Relaxed structures: NbMo2Ir

In NbMo2Ir, every Ir atom was replaced by Cu, Ru or Rh. Each began in the structure of NbMo2Ir, and the atoms and the lattice relaxed within its symmetry.

NbMo2Ir (Ama2), relaxed in MS-PBEl (VASP):
{"group": "Ama2", "cell": {"a": 5.011, "b": 7.111, "c": 7.071}, "sites": [["Ir", "4b", 0.25, 0.2573, 0.7495], ["Mo", "4a", 0, 0, 0.506], ["Mo", "4b", 0.25, 0.3792, 0.3717], ["Nb", "4b", 0.25, 0.1273, 0.1227]]}

NbMo2Ir (Ama2), relaxed in HSE06 (our DFT code):
{"group": "Ama2", "cell": {"a": 4.994, "b": 7.134, "c": 7.035}, "sites": [["Ir", "4b", 0.25, 0.2611, 0.7497], ["Mo", "4a", 0, 0, 0.5083], ["Mo", "4b", 0.25, 0.3813, 0.3694], ["Nb", "4b", 0.25, 0.127, 0.1227]]}

NbMo2Cu (Ama2), relaxed in r2SCAN (our DFT code):
{"group": "Ama2", "cell": {"a": 4.956, "b": 7.002, "c": 7.007}, "sites": [["Cu", "4b", 0.25, 0.2503, 0.7497], ["Mo", "4a", 0, 0, 0.5054], ["Mo", "4b", 0.25, 0.3771, 0.3723], ["Nb", "4b", 0.25, 0.1283, 0.1226]]}

NbMo2Cu (Ama2), relaxed in HSE06 (our DFT code):
{"group": "Ama2", "cell": {"a": 4.934, "b": 6.998, "c": 6.998}, "sites": [["Cu", "4b", 0.25, 0.2519, 0.7497], ["Mo", "4a", 0, 0, 0.5078], ["Mo", "4b", 0.25, 0.3781, 0.371], ["Nb", "4b", 0.25, 0.1294, 0.1214]]}

NbMo2Ru (Ama2), relaxed in r2SCAN (our DFT code):
{"group": "Ama2", "cell": {"a": 5.022, "b": 7.107, "c": 7.079}, "sites": [["Mo", "4a", 0, 0, 0.5021], ["Mo", "4b", 0.25, 0.3767, 0.3736], ["Nb", "4b", 0.25, 0.1262, 0.1244], ["Ru", "4b", 0.25, 0.2531, 0.7499]]}

NbMo2Ru (Ama2), relaxed in MS-PBEl (VASP):
{"group": "Ama2", "cell": {"a": 5.016, "b": 7.096, "c": 7.067}, "sites": [["Mo", "4a", 0, 0, 0.5021], ["Mo", "4b", 0.25, 0.3767, 0.3736], ["Nb", "4b", 0.25, 0.1262, 0.1244], ["Ru", "4b", 0.25, 0.253, 0.7498]]}

NbMo2Ru (Ama2), relaxed in HSE06 (our DFT code):
{"group": "Ama2", "cell": {"a": 4.989, "b": 7.085, "c": 7.043}, "sites": [["Mo", "4a", 0, 0, 0.5023], ["Mo", "4b", 0.25, 0.3772, 0.3733], ["Nb", "4b", 0.25, 0.1265, 0.1246], ["Ru", "4b", 0.25, 0.2549, 0.7498]]}

NbMo2Rh (Ama2), relaxed in HSE06 (our DFT code):
{"group": "Ama2", "cell": {"a": 4.972, "b": 7.155, "c": 7.014}, "sites": [["Mo", "4a", 0, 0, 0.5103], ["Mo", "4b", 0.25, 0.3855, 0.3672], ["Nb", "4b", 0.25, 0.1281, 0.1226], ["Rh", "4b", 0.25, 0.2657, 0.7499]]}
